Computed properties of Ta8Ru (I4/mmm)

The starting structure is a calculated one from the Alexandria database (agm003268409).

We optimised the atoms and lattice with plane-wave r2SCAN in our DFT code, keeping the symmetry. We then ran the hybrid HSE06 (our DFT code) on the result. For comparison we relaxed it with PBEsol (our DFT code) and the machine-learned potential MACE-MPA-0.

Computing times, on virtual CPUs of a shared AMD EPYC server
Method | k-points | One run
r2SCAN (our DFT code) | 10×10×10 | 1.8 min on 1 CPU
r2SCAN (VASP) | 10×10×10 | not given
PBEsol (our DFT code) | 10×10×10 | 51 s on 1 CPU
r2SCAN+SOC (our DFT code) | 10×10×10 | 2.4 min on 2 CPUs
HSE06 (our DFT code) | 10×10×10 | 74 s on 16 CPUs
MACE-MPA-0 | n/a | under 1 s on 1 CPU
One run is the wall time to compute the 9-atom cell from scratch, at fixed geometry with those k-points, plus any analysis of its bands, orbitals and charges, which differs between methods.

HSE06 tends to make a metal's bands too wide and its moments too large, so a GGA is often nearer to measurement. The density of states is a broadened average over interpolated bands, and can be 20% or more from the value at the Fermi level itself.

data_Ta8Ru
_symmetry_space_group_name_H-M 'I4/mmm'
_symmetry_Int_Tables_number 139
_cell_length_a 9.834
_cell_length_b 9.834
_cell_length_c 3.245
_cell_angle_alpha 90
_cell_angle_beta 90
_cell_angle_gamma 90
loop_
_atom_site_label
_atom_site_fract_x
_atom_site_fract_y
_atom_site_fract_z
Ru1 0 0 0
Ta1 0.337 0.337 0
Ta2 0 0.3332 0

Property | r2SCAN | HSE06 | PBEsol | MACE-MPA-0
Formation energy (eV/atom) | −0.144 | n/a | −0.126 | −0.136
Volume per atom (Å³) | 17.43 | n/a | 17.09 | 17.70
Bulk modulus (GPa) | n/a | n/a | 222 | 235
Density of states at E_F (states/eV per atom) | 0.91 | 0.72 | 0.99 | n/a
Shear modulus (GPa) | n/a | n/a | 63 | 65
Debye temperature from elasticity (K) | n/a | n/a | 252 | 259
Highest phonon at Γ (cm⁻¹) | n/a | n/a | 181 | 166

It has no band gap in r2SCAN, and the states at the Fermi level are mainly Ta d. It has none in HSE06 either.

At 0 K, PBEsol finds no imaginary vibration at the zone centre.